Orthorhombic WGe5C6 from first principles

This crystal was modelled from WSi5C6 (C222; itself made from SiC by substitution) by replacing Si by Ge.

We optimised the atoms and lattice with plane-wave r2SCAN in our DFT code, keeping the symmetry. For comparison we relaxed it with the hybrid HSE06 (our DFT code), PBEsol (our DFT code) and the machine-learned potential PET-OMat-S.

Computing times, on virtual CPUs of a shared AMD EPYC server
Method | k-points | One run
r2SCAN (our DFT code) | 8×8×8 | 3 min on 1 CPU
PBEsol (our DFT code) | 8×8×8 | 1.9 min on 1 CPU
MGGAC (VASP) | 8×8×8 | not given
r2SCAN+SOC (our DFT code) | 8×8×8 | 2.6 min on 4 CPUs
HSE06 (our DFT code) | 8×8×8 | 4.7 min on 12 CPUs
PET-OMat-S | n/a | under 1 s on 1 CPU
One run is the wall time to compute the 12-atom cell from scratch, at fixed geometry with those k-points, plus any analysis of its bands, orbitals and charges, which differs between methods.

The formation energy's elemental references include diamond-cubic C. HSE06 tends to make a metal's bands too wide and its moments too large, so a GGA is often nearer to measurement. The density of states is a broadened average over interpolated bands, and can be 20% or more from the value at the Fermi level itself.

Orthorhombic, C222 (No. 21), with a = 4.604 Å, b = 13.979 Å, c = 4.615 Å
C 8l (0.250, 0.0848, 0.249), 4k (1/4, 1/4, 0.749)
Ge 4h (0, 0.1678, 1/2), 4g (0, 0.3314, 0), 2a (0, 0, 0)
W 2c (0, 1/2, 1/2)

Property | r2SCAN | HSE06 | PBEsol | PET-OMat-S
Formation energy (eV/atom) | 0.530 | 0.614 | 0.575 | 0.554
Volume per atom (Å³) | 12.38 | 12.32 | 12.32 | 12.59
Bulk modulus (GPa) | n/a | n/a | 178 | 160
Density of states within 0.4 eV of E_F (states/eV per atom) | 0.31 | 0.26 | 0.32 | n/a
Shear modulus (GPa) | n/a | n/a | 106 | 102
Debye temperature from elasticity (K) | n/a | n/a | 558 | 550
Highest phonon at Γ (cm⁻¹) | 770 | n/a | 761 | 730

It has no band gap in r2SCAN, and the states at the Fermi level are mainly W d. It has none in HSE06 either.

At 0 K, r2SCAN finds no imaginary vibration at the zone centre. In r2SCAN it is unstable against its elements.